Computed properties of Hf4Zr2CN5 (C2/m)

The starting structure is that of HfN (Fm-3m), with 1/6 of the N replaced by C and 1/3 of the Hf replaced by Zr in one ordered arrangement.

How was it computed?
r2SCAN: meta-GGA DFT (our DFT code), gave the structure
HSE06: hybrid DFT (our DFT code), at the r2SCAN geometry
PBEsol: plane-wave DFT (our DFT code), relaxed for itself

Computing times, on virtual CPUs of a shared AMD EPYC server
Method | k-points | One run
r2SCAN (our DFT code) | 7×7×6 | 1.9 min on 1 CPU
r2SCAN (VASP) | 7×7×6 | not given
PBEsol (our DFT code) | 7×7×6 | 75 s on 1 CPU
r2SCAN+SOC (our DFT code) | 7×7×6 | 74 s on 4 CPUs
HSE06 (our DFT code) | 7×7×6 | 66 s on 8 CPUs
One run is the wall time to compute the 12-atom cell from scratch, at fixed geometry with those k-points, plus any analysis of its bands, orbitals and charges, which differs between methods.

The formation energy's elemental references include diamond-cubic C. HSE06 tends to make a metal's bands too wide and its moments too large, so a GGA is often nearer to measurement. The density of states is a broadened average over interpolated bands, and can be 20% or more from the value at the Fermi level itself.

Where are the atoms?
The crystal is monoclinic (C2/m). Its primitive cell in extended XYZ format, in Å:
12
Lattice="2.7946 -4.8507 -0.0029 2.7946 4.8507 -0.0029 -1.8686 0 5.2738" pbc="T T T"
C 0 0 0
N 2.795 1.669 -0.003
N 2.795 -1.669 -0.003
N 1.86 0 2.634
N 1.86 -3.191 2.634
N 1.86 3.191 2.634
Zr -0.025 0 3.982
Zr 3.746 0 1.286
Hf 2.807 -1.594 3.96
Hf 0.914 1.594 1.308
Hf 2.807 1.594 3.96
Hf 0.914 -1.594 1.308

What does the calculation predict?
Property | Method and value
Formation energy (eV/atom) | r2SCAN gives −1.816, PBEsol gives −1.780
Volume per atom (Å³) | r2SCAN gives 11.91, PBEsol gives 11.69
Bulk modulus (GPa) | PBEsol gives 272
Density of states within 0.4 eV of E_F (states/eV per atom) | r2SCAN gives 0.26, HSE06 gives 0.22, PBEsol gives 0.27
Shear modulus (GPa) | PBEsol gives 176
Debye temperature from elasticity (K) | PBEsol gives 567

It has no band gap in r2SCAN, and the states at the Fermi level are mainly Hf d and Zr d. It has none in HSE06 either.

What is known of its stability?
At 0 K, PBEsol finds no imaginary vibration at the zone centre.